Relaxed structures: Fe2CoNiB2

Films of Fe2CoNiB2 with (110) faces were cut to different thicknesses. Each has the bulk's composition, and bare surfaces. Indices refer to the conventional cell of the ordered crystal (Fmm2). The in-plane lattice was held at the bulk's, and all atoms relaxed.

Fe2CoNiB2 (Fmm2), spin-polarized, relaxed in LDA (VASP):
{"group": "Fmm2", "cell": {"a": 4.094, "b": 6.839, "c": 7.053}, "sites": [["B", "8b", 0.25, 0.25, 0.2493], ["Co", "4a", 0, 0, 0.6667], ["Fe", "8c", 0, 0.1647, 0.9989], ["Ni", "4a", 0, 0, 0.3369]]}

The (110) surface of Fe2CoNiB2 (Fmm2), 3.5 Å film, spin-polarized, relaxed in LDA (VASP):
12
Lattice="7.0526 0 0 0 3.9854 0 0 0 15.9127" pbc="T T F"
Fe 3.506 2.021 6.734
Ni 5.82 1.055 6.999
Co 1.256 1.092 7.078
B 1.858 3.089 7.2
B 5.192 3.069 7.179
Fe 3.526 0.106 7.935
Fe 0 3.047 7.978
B 1.666 0.085 8.733
B 5.384 0.065 8.713
Co 4.782 2.062 8.835
Ni 2.293 2.099 8.914
Fe 7.032 1.132 9.179

The (110) surface of Fe2CoNiB2 (Fmm2), 5.3 Å film, spin-polarized, relaxed in LDA (VASP):
18
Lattice="7.0526 0 0 0 3.9854 0 0 0 17.6689" pbc="T T F"
Fe 3.513 2.059 6.58
Co 1.208 1.052 7.142
Ni 5.853 1.06 7.104
B 1.785 3.082 7.127
B 5.262 3.089 7.16
Fe 3.523 0.112 7.665
Fe 7.05 3.055 8.1
B 1.724 0.11 8.834
B 5.326 0.11 8.834
Ni 2.382 2.103 8.834
Co 4.704 2.103 8.834
Fe 7.05 1.15 9.569
Fe 3.523 0.108 10.004
B 1.785 1.123 10.542
B 5.262 1.116 10.509
Co 1.208 3.153 10.527
Ni 5.853 3.145 10.565
Fe 3.513 2.146 11.089

The (110) surface of Fe2CoNiB2 (Fmm2), 7.0 Å film, spin-polarized, relaxed in LDA (VASP):
24
Lattice="7.0526 0 0 0 3.9854 0 0 0 19.4251" pbc="T T F"
Fe 3.511 2.044 6.591
Co 1.236 1.078 7.137
Ni 5.84 1.075 7.084
B 1.807 3.077 7.155
B 5.238 3.082 7.164
Fe 3.518 0.109 7.68
Fe 7.046 3.07 8.058
B 1.756 0.1 8.818
B 5.288 0.102 8.794
Ni 2.389 2.092 8.909
Co 4.69 2.077 8.865
Fe 7.051 1.145 9.357
Fe 3.525 0.126 10.068
Ni 5.915 3.164 10.516
B 1.761 1.169 10.631
B 5.282 1.171 10.607
Co 1.163 3.18 10.56
Fe 3.519 2.186 11.367
Fe 7.044 1.162 11.745
Ni 2.313 0.196 12.341
Co 4.762 0.193 12.288
B 1.712 2.174 12.261
B 5.333 2.179 12.27
Fe 7.037 3.213 12.834
